Relaxed structures: CuCrO2

One point defect at a time was put into CuCrO2: Cu vacancy; Cr-on-Cu antisite. The perfect cell has 32 atoms. Its lattice was held, and the atoms relaxed.

A neutral Cr-on-Cu antisite in CuCrO2 (C2/m), 32-atom cell, spin-polarized, relaxed in PBEsol (Quantum ESPRESSO):
{"group": "C2/m", "cell": {"a": 9.843, "b": 11.822, "c": 6.673, "beta": 120.39}, "sites": [["Cr", "2a", 0, 0, 0], ["Cr", "2c", 0, 0, 0.5], ["Cr", "2d", 0, 0.5, 0.5], ["Cr", "4h", 0, 0.2498, 0.5], ["Cr", "8j", 0.2471, 0.3747, 0.4957], ["Cu", "2b", 0, 0.5, 0], ["Cu", "4g", 0, 0.244, 0], ["Cu", "8j", 0.2476, 0.1242, 0.0008], ["O", "4i", 0.1055, 0.5, 0.3165], ["O", "4i", 0.1132, 0, 0.3303], ["O", "8j", 0.1074, 0.2481, 0.3192], ["O", "8j", 0.1412, 0.3752, 0.6797], ["O", "8j", 0.1421, 0.1255, 0.6814]]}
